Crystal record: GdNiP (P63/mmc)

The starting structure is that of LuPdP (Pnma), with Lu replaced by Gd, and Pd replaced by Ni.

VASP relaxed the atoms and the lattice in PBE+U, with PBE PAW potentials (P, Ni_pv, Gd), a 520 eV cutoff, Gaussian smearing of 0.1 eV, U = 6 eV on Gd f and 4×7×4 k-points along the computed cell's own vectors. The spins are collinear and spin–orbit coupling is left out, so no moment has an orbital part. An atom's moment is the part within a sphere round it, so the atoms' moments needn't add up to the cell's. In a test, a search of spin orders like the one below ended with antiparallel spins for three in four known antiferromagnets, and with parallel ones for seven in eight ferromagnets.

Computing times, on virtual CPUs of a shared Intel Xeon server
Method | k-points | Work | Runs | Total CPU time
PBE+U (VASP) | 4×7×4 | 1 cell of 12 atoms, relaxed | 6 | 31 h
A total includes any relaxation, mostly from another method's geometry, and further runs for band edges, spin states, other properties or references, whose cells and meshes can differ.

The atoms moved far, or the cell changed much in shape, as it relaxed. So its bonds may not be those of the starting structure. The PBE+U formation energy is against the pure elements, each relaxed by the same method, and has no fitted corrections. In a test on known compounds, such values lay typically 0.05 eV per atom from measured enthalpies, and over 0.18 in one case of ten. It doesn't show whether the crystal is stable against other compounds.

The crystal is hexagonal (P63/mmc). Its 12-atom cell in POSCAR format:
GdNiP
1.0
7.9209 0 0
0 3.9045 0
0 0 6.7628
P Ni Gd
4 4 4
Direct
0.75 0.25 0.0833
0.25 0.75 0.9167
0.75 0.75 0.5833
0.25 0.25 0.4167
0.75 0.25 0.4167
0.25 0.75 0.5833
0.75 0.75 0.9167
0.25 0.25 0.0833
0.5 0.25 0.75
0.5 0.75 0.25
0 0.75 0.25
0 0.25 0.75

Spin moments in μB, in the same order of atoms:
PBE+U: −0.04 −0.04 −0.04 −0.04 −0.07 −0.07 −0.07 −0.07 6.95 6.95 6.95 6.95

Net spin moment of the 12-atom cell: PBE+U gives 29.10 μB
Formation energy: PBE+U gives −1.188 eV/atom
Volume: PBE+U gives 17.43 Å³ per atom

In PBE+U the state given has parallel spins, and no gap or one of under 0.1 eV. Its spins started with sizes of 1.5 μB on Ni and 7 μB on Gd. The crystal was first relaxed from a start with the spin of Gd opposed to those of the 3d metals, and two other patterns of signs were then tried at that geometry. The first state is the one given. The nearest other had antiparallel spins that cancel, and lay 20 meV per atom of Gd above it. An order that wasn't tried may lie lower. The relaxation kept the symmetry of the atoms and their starting spins. Any distortions of under 0.02 Å were then averaged out. The crystal started in the space group Pnma and ended in P63/mmc.